Relaxed structures: LiTaO3

In LiTaO3, one Li atom in 8 was replaced by Mg, Hg or Pb. All runs used one cell of 40 atoms, in which the atoms and the lattice relaxed.

Mg substituting for Li in LiTaO3 (R3c), 1 in 8, spin-polarized, relaxed in PBEsol (VASP):
{"group": "R3", "cell": {"a": 10.326, "c": 13.83}, "sites": [["Li", "3a", 0, 0, 0.215], ["Li", "9b", 0.0002, 0.5008, 0.2233], ["Li", "9b", 0.004, 0.5031, 0.7201], ["Mg", "3a", 0, 0, 0.7128], ["O", "9b", 0.0219, 0.1704, 0.4295], ["O", "9b", 0.0245, 0.8534, 0.9292], ["O", "9b", 0.025, 0.3533, 0.929], ["O", "9b", 0.0258, 0.6722, 0.4292], ["O", "9b", 0.1459, 0.6696, 0.9281], ["O", "9b", 0.1498, 0.4801, 0.4285], ["O", "9b", 0.1594, 0.1383, 0.5992], ["O", "9b", 0.1627, 0.021, 0.0957], ["Ta", "3a", 0, 0, 0.0029], ["Ta", "3a", 0, 0, 0.5026], ["Ta", "9b", 0.0049, 0.5013, 0.0045], ["Ta", "9b", 0.1666, 0.8318, 0.8375]]}

Hg substituting for Li in LiTaO3 (R3c), 1 in 8, spin-polarized, relaxed in PBEsol (VASP):
{"group": "R3", "cell": {"a": 10.518, "c": 13.789}, "sites": [["Hg", "3a", 0, 0, 0.7525], ["Li", "3a", 0, 0, 0.2156], ["Li", "9b", 0.002, 0.497, 0.2176], ["Li", "9b", 0.1598, 0.3342, 0.0537], ["O", "9b", 0.0269, 0.668, 0.4283], ["O", "9b", 0.0297, 0.1672, 0.4291], ["O", "9b", 0.0306, 0.8564, 0.9286], ["O", "9b", 0.0333, 0.3616, 0.9318], ["O", "9b", 0.1161, 0.4414, 0.4334], ["O", "9b", 0.1512, 0.6721, 0.9298], ["O", "9b", 0.1572, 0.0222, 0.0952], ["O", "9b", 0.1707, 0.1425, 0.5924], ["Ta", "3a", 0, 0, 0.5022], ["Ta", "3a", 0, 0, 0.997], ["Ta", "9b", 0.0046, 0.5043, 0.0004], ["Ta", "9b", 0.1704, 0.8274, 0.8355]]}

Pb substituting for Li in LiTaO3 (R3c), 1 in 8, spin-polarized, relaxed in PBEsol (VASP):
{"group": "R3", "cell": {"a": 10.591, "c": 13.763}, "sites": [["Li", "3a", 0, 0, 0.2158], ["Li", "9b", 0.0013, 0.4944, 0.2231], ["Li", "9b", 0.1593, 0.3338, 0.0576], ["O", "9b", 0.0269, 0.6678, 0.4258], ["O", "9b", 0.0299, 0.166, 0.4312], ["O", "9b", 0.0302, 0.8612, 0.9194], ["O", "9b", 0.0378, 0.3656, 0.9294], ["O", "9b", 0.1145, 0.4417, 0.4299], ["O", "9b", 0.1496, 0.6703, 0.9269], ["O", "9b", 0.1588, 0.0239, 0.0904], ["O", "9b", 0.1674, 0.1363, 0.5984], ["Pb", "3a", 0, 0, 0.7521], ["Ta", "3a", 0, 0, 0.5076], ["Ta", "3a", 0, 0, 0.9998], ["Ta", "9b", 0.0101, 0.5056, 0.0041], ["Ta", "9b", 0.1703, 0.8262, 0.8368]]}
